Relaxed structures: FeCoB2

In FeCoB2, every Fe atom was replaced by Mn, Ni, Pd or Nd. Each began in the structure of FeCoB2, and the atoms and the lattice relaxed within its symmetry.

PdCoB2 (Pmn21), relaxed in PBE (VASP):
{"group": "Pmn2_1", "cell": {"a": 3.034, "b": 6.086, "c": 3.992}, "sites": [["B", "2a", 0, 0.261, 0.6192], ["B", "2a", 0, 0.6866, 0.887], ["Co", "2a", 0, 0.5678, 0.3754], ["Pd", "2a", 0, 0.0964, 0.1184]]}

PdCoB2 (Pmn21), held on the lattice of FeCoB2, relaxed in PBE (VASP):
{"group": "Pmn2_1", "cell": {"a": 2.991, "b": 5.317, "c": 3.959}, "sites": [["B", "2a", 0, 0.2489, 0.6215], ["B", "2a", 0, 0.687, 0.8874], ["Co", "2a", 0, 0.5692, 0.3739], ["Pd", "2a", 0, 0.0816, 0.1173]]}
